Relaxed structures: Pb3TiSn2O9

One point defect at a time was put into Pb3TiSn2O9: Sn vacancy (site 1 of 2); Pb vacancy (site 1 of 3). The perfect cell has 30 atoms. Its lattice was held, and the atoms relaxed.

A neutral Sn vacancy (site 1 of 2) in Pb3TiSn2O9 (P3m1), 30-atom cell, spin-polarized, relaxed in r2SCAN (VASP):
29
Lattice="5.7216 0 0 -2.8608 4.955 0 0 0 14.1225" pbc="T T T"
Sn 0 0 0.074
O 0 1.733 1.087
O -1.36 4.089 1.087
O 1.36 4.089 1.087
Pb 2.861 1.652 2.198
Ti 0 3.303 2.367
O -1.349 2.525 3.422
O 1.349 2.525 3.422
O 0 4.86 3.422
Pb 0 0 3.832
O 1.215 0.701 5.808
O 4.507 0.701 5.808
O 2.861 3.552 5.808
Pb 0 3.303 6.157
Sn 0 0 7.361
O 0 1.789 8.216
O -1.311 4.061 8.216
O 1.311 4.061 8.216
Pb 2.861 1.652 8.575
Ti 0 3.303 9.553
O 2.861 0.029 10.467
O 1.455 2.463 10.467
O 4.266 2.463 10.467
Pb 0 0 10.955
Sn 2.861 1.652 11.823
O 1.35 0.78 12.807
O 4.371 0.78 12.807
O 2.861 3.396 12.807
Pb 0 3.303 13.334

A neutral Sn vacancy (site 1 of 2) in Pb3TiSn2O9 (P3m1), 30-atom cell, spin-polarized, relaxed in PBEsol (VASP):
29
Lattice="5.7044 0 0 -2.8522 4.9401 0 0 0 14.1099" pbc="T T T"
Sn 0 0 0.078
O 0 1.742 1.074
O -1.343 4.069 1.074
O 1.343 4.069 1.074
Pb 2.852 1.647 2.167
Ti 0 3.293 2.408
O -1.35 2.514 3.421
O 1.35 2.514 3.421
O 0 4.852 3.421
Pb 0 0 3.941
O 1.274 0.736 5.826
O 4.43 0.736 5.826
O 2.852 3.469 5.826
Pb 0 3.293 6.186
Sn 0 0 7.3
O 0 1.785 8.208
O -1.307 4.048 8.208
O 1.307 4.048 8.208
Pb 2.852 1.647 8.506
Ti 0 3.293 9.547
O 2.852 0.024 10.45
O 1.446 2.458 10.45
O 4.258 2.458 10.45
Pb 0 0 10.921
Sn 2.852 1.647 11.788
O 1.342 0.775 12.78
O 4.363 0.775 12.78
O 2.852 3.391 12.78
Pb 0 3.293 13.352

A neutral Pb vacancy (site 1 of 3) in Pb3TiSn2O9 (P3m1), 30-atom cell, spin-polarized, relaxed in r2SCAN (VASP):
29
Lattice="5.7216 0 0 -2.8608 4.955 0 0 0 14.1225" pbc="T T T"
Sn 0 0 0.108
O 0 1.75 1.141
O -1.346 4.08 1.141
O 1.346 4.08 1.141
Pb 2.861 1.652 1.498
Ti 0 3.303 2.534
O 2.861 0.028 3.424
O 1.454 2.464 3.424
O 4.267 2.464 3.424
Pb 0 0 3.923
Sn 2.861 1.652 4.798
O 1.35 0.779 5.793
O 4.372 0.779 5.793
O 2.861 3.396 5.793
Sn 0 0 7.135
O 0 1.67 8.327
O -1.414 4.12 8.327
O 1.414 4.12 8.327
Pb 2.861 1.652 8.536
Ti 0 3.303 9.363
O 2.861 0.022 10.486
O 1.45 2.466 10.486
O 4.272 2.466 10.486
Pb 0 0 10.871
Sn 2.861 1.652 11.8
O 1.374 0.793 12.876
O 4.348 0.793 12.876
O 2.861 3.368 12.876
Pb 0 3.303 13.396
